Relaxed structures: KNaNiF4

A uniaxial stress strained KNaNiF4 along [110]. Positive strain is tensile. The atoms and the rest of the lattice relaxed, so that the only stress is the imposed one.

KNaNiF4 (I4mm), spin-polarized, unstable to distortion according to a learned potential, relaxed in PBEsol (GPAW):
{"group": "I4mm", "cell": {"a": 3.961, "c": 12.344}, "sites": [["F", "2a", 0, 0, 0.165], ["F", "2a", 0, 0, 0.8429], ["F", "4b", 0, 0.5, 0.4929], ["K", "2a", 0, 0, 0.6456], ["Na", "2a", 0, 0, 0.3589], ["Ni", "2a", 0, 0, 0.0018]]}

KNaNiF4 (I4mm), -2% uniaxial strain along [110], spin-polarized, relaxed in PBEsol (GPAW):
{"group": "Fmm2", "cell": {"a": 5.49, "b": 5.664, "c": 12.381}, "sites": [["F", "4a", 0, 0, 0.1571], ["F", "4a", 0, 0, 0.8351], ["F", "8b", 0.25, 0.25, 0.0072], ["K", "4a", 0, 0, 0.354], ["Na", "4a", 0, 0, 0.6412], ["Ni", "4a", 0, 0, 0.9982]]}

KNaNiF4 (I4mm), -1% uniaxial strain along [110], spin-polarized, relaxed in PBEsol (GPAW):
{"group": "Fmm2", "cell": {"a": 5.546, "b": 5.632, "c": 12.362}, "sites": [["F", "4a", 0, 0, 0.1571], ["F", "4a", 0, 0, 0.835], ["F", "8b", 0.25, 0.25, 0.0072], ["K", "4a", 0, 0, 0.3542], ["Na", "4a", 0, 0, 0.6411], ["Ni", "4a", 0, 0, 0.9982]]}

KNaNiF4 (I4mm), +1% uniaxial strain along [110], spin-polarized, relaxed in PBEsol (GPAW):
{"group": "Fmm2", "cell": {"a": 5.572, "b": 5.658, "c": 12.327}, "sites": [["F", "4a", 0, 0, 0.1651], ["F", "4a", 0, 0, 0.8428], ["F", "8b", 0.25, 0.25, 0.493], ["K", "4a", 0, 0, 0.6453], ["Na", "4a", 0, 0, 0.359], ["Ni", "4a", 0, 0, 0.0018]]}

KNaNiF4 (I4mm), +2% uniaxial strain along [110], spin-polarized, relaxed in PBEsol (GPAW):
{"group": "Fmm2", "cell": {"a": 5.544, "b": 5.714, "c": 12.31}, "sites": [["F", "4a", 0, 0, 0.1651], ["F", "4a", 0, 0, 0.8428], ["F", "8b", 0.25, 0.25, 0.4931], ["K", "4a", 0, 0, 0.6451], ["Na", "4a", 0, 0, 0.359], ["Ni", "4a", 0, 0, 0.0018]]}

KNaNiF4 (I4mm), +2% uniaxial strain along [110], other dimensions held, spin-polarized, relaxed in PBEsol (GPAW):
{"group": "Fmm2", "cell": {"a": 5.602, "b": 5.714, "c": 12.345}, "sites": [["F", "4a", 0, 0, 0.1644], ["F", "4a", 0, 0, 0.8431], ["F", "8b", 0.25, 0.25, 0.4932], ["K", "4a", 0, 0, 0.645], ["Na", "4a", 0, 0, 0.3595], ["Ni", "4a", 0, 0, 0.0016]]}
